Crystal record: ZrNbAlC (P63mc)

The starting structure is a calculated one from the Open Quantum Materials Database.

We optimised the atoms and lattice with plane-wave r2SCAN in our DFT code, keeping the symmetry. For comparison we relaxed it with the hybrid HSE06 (our DFT code) and PBEsol (our DFT code).

Computing times, on virtual CPUs of a shared AMD EPYC server
Method | k-points | One run
r2SCAN (our DFT code) | 12×12×3 | 44 s on 1 CPU
PBEsol (our DFT code) | 12×12×3 | 24 s on 1 CPU
r2SCAN+SOC (our DFT code) | 12×12×3 | 70 s on 1 CPU
r2SCAN-L (VASP) | 12×12×3 | not given
HSE06 (our DFT code) | 10×10×3 | 51 s on 4 CPUs
HSEsol+SOC (our DFT code) | 10×10×3 | 2.6 min on 12 CPUs
PBEsol+DMFT (w2dynamics) | 14×14×4 | not given
One run is the wall time to compute the 8-atom cell from scratch, at fixed geometry with those k-points, plus any analysis of its bands, orbitals and charges, which differs between methods. DMFT's k-points and times are for primitive cells, which can have fewer atoms, and one run covers its bands and all the iterations of its loop.

The formation energy's elemental references include diamond-cubic C. The resistivity is only the part that phonons cause in a perfect, ordered crystal, by the Boltzmann equation with harmonic phonons and no thermal expansion. In tests, half of 74 compounds measured 1.1 to 2 times r2SCAN's value, or 1.2 to 2.1 times PBEsol's, in part from their defects. A quarter measured more, carbides often several times as much, and a few about a third less than was computed. The mean over directions is the inverse of the mean conductivity, and is near a polycrystal's value. HSE06 tends to make a metal's bands too wide and its moments too large, so a GGA is often nearer to measurement.

The crystal is hexagonal (P63mc). Its primitive cell in POSCAR format:
ZrNbAlC
1.0
3.1941 0 0
-1.597 2.7661 0
0 0 14.3274
C Al Zr Nb
2 2 2 2
Direct
0 0 0.406
0 0 0.906
0.3333 0.6667 0.6668
0.6667 0.3333 0.1668
0.3333 0.6667 0.9996
0.6667 0.3333 0.4996
0.3333 0.6667 0.3225
0.6667 0.3333 0.8225

At 0 K, r2SCAN finds no imaginary vibration in a supercell of 400 atoms.

Property | Method and value
Formation energy (eV/atom) | r2SCAN gives −0.705, HSE06 gives −0.742, PBEsol gives −0.659
Volume per atom (Å³) | r2SCAN gives 15.82, HSE06 gives 15.62, PBEsol gives 15.51
Resistivity from phonons at 300 K (mean over directions), in μΩ cm | r2SCAN gives 21.8, PBEsol gives 19.7
Bulk modulus (GPa) | PBEsol gives 159

It has no band gap in r2SCAN, and the states at the Fermi level are mainly Zr d and Nb d. It has none in HSE06 or HSEsol+SOC either. Dynamical mean-field theory (PBEsol+DMFT in w2dynamics; U = 3 eV and J = 0.48 eV on Nb d) describes the paramagnet at 600 K. Such results depend on U and J. The paramagnet is a Fermi liquid. It has a mass enhancement of 1.0 and no large unscreened d moment.